Relaxed structures: TiO2

Shear strain was applied to TiO2 between [001] and [100]. The strain is the decrease of the right angle between them, in hundredths of a radian. Only the atoms relaxed in the strained cells.

TiO2 (I41/amd), +1.5% shear strain between [001] and [100], relaxed in r2SCAN:
{"group": "C2/m", "cell": {"a": 10.249, "b": 3.778, "c": 3.778, "beta": 110.77}, "sites": [["O", "4i", 0.0822, 0, 0.8297], ["O", "4i", 0.1678, 0.5, 0.4125], ["Ti", "4i", 0.125, 0, 0.3703]]}

TiO2 (I41/amd), +1.5% shear strain between [001] and [100], relaxed in PBEsol:
{"group": "C2/m", "cell": {"a": 10.217, "b": 3.77, "c": 3.77, "beta": 110.79}, "sites": [["O", "4i", 0.0825, 0, 0.8299], ["O", "4i", 0.1675, 0.5, 0.4119], ["Ti", "4i", 0.125, 0, 0.3702]]}

TiO2 (I41/amd), +1.5% shear strain between [001] and [100], relaxed in r2SCAN+D3(BJ)-ATM:
{"group": "C2/m", "cell": {"a": 10.214, "b": 3.774, "c": 3.774, "beta": 110.83}, "sites": [["O", "4i", 0.0827, 0, 0.8301], ["O", "4i", 0.1673, 0.5, 0.4121], ["Ti", "4i", 0.125, 0, 0.3701]]}

TiO2 (I41/amd), +3% shear strain between [001] and [100], relaxed in r2SCAN:
{"group": "C2/m", "cell": {"a": 10.196, "b": 3.778, "c": 3.778, "beta": 110.02}, "sites": [["O", "4i", 0.0821, 0, 0.8271], ["O", "4i", 0.1679, 0.5, 0.4073], ["Ti", "4i", 0.1251, 0, 0.3657]]}

TiO2 (I41/amd), +3% shear strain between [001] and [100], relaxed in PBEsol:
{"group": "C2/m", "cell": {"a": 10.165, "b": 3.77, "c": 3.77, "beta": 110.04}, "sites": [["O", "4i", 0.0823, 0, 0.8272], ["O", "4i", 0.1677, 0.5, 0.4064], ["Ti", "4i", 0.1251, 0, 0.3655]]}

TiO2 (I41/amd), +3% shear strain between [001] and [100], relaxed in r2SCAN+D3(BJ)-ATM:
{"group": "C2/m", "cell": {"a": 10.162, "b": 3.774, "c": 3.775, "beta": 110.08}, "sites": [["O", "4i", 0.0826, 0, 0.8275], ["O", "4i", 0.1674, 0.5, 0.4071], ["Ti", "4i", 0.1251, 0, 0.3654]]}

TiO2 (I41/amd), +4.5% shear strain between [001] and [100], relaxed in r2SCAN:
{"group": "C2/m", "cell": {"a": 10.145, "b": 3.778, "c": 3.779, "beta": 109.27}, "sites": [["O", "4i", 0.0819, 0, 0.8244], ["O", "4i", 0.1681, 0.5, 0.4023], ["Ti", "4i", 0.1251, 0, 0.361]]}

TiO2 (I41/amd), +4.5% shear strain between [001] and [100], relaxed in PBEsol:
{"group": "C2/m", "cell": {"a": 10.113, "b": 3.77, "c": 3.771, "beta": 109.29}, "sites": [["O", "4i", 0.0821, 0, 0.8244], ["O", "4i", 0.1679, 0.5, 0.4011], ["Ti", "4i", 0.1251, 0, 0.3607]]}

TiO2 (I41/amd), +4.5% shear strain between [001] and [100], relaxed in r2SCAN+D3(BJ)-ATM:
{"group": "C2/m", "cell": {"a": 10.11, "b": 3.774, "c": 3.775, "beta": 109.33}, "sites": [["O", "4i", 0.0824, 0, 0.8248], ["O", "4i", 0.1676, 0.5, 0.4021], ["Ti", "4i", 0.1251, 0, 0.3607]]}
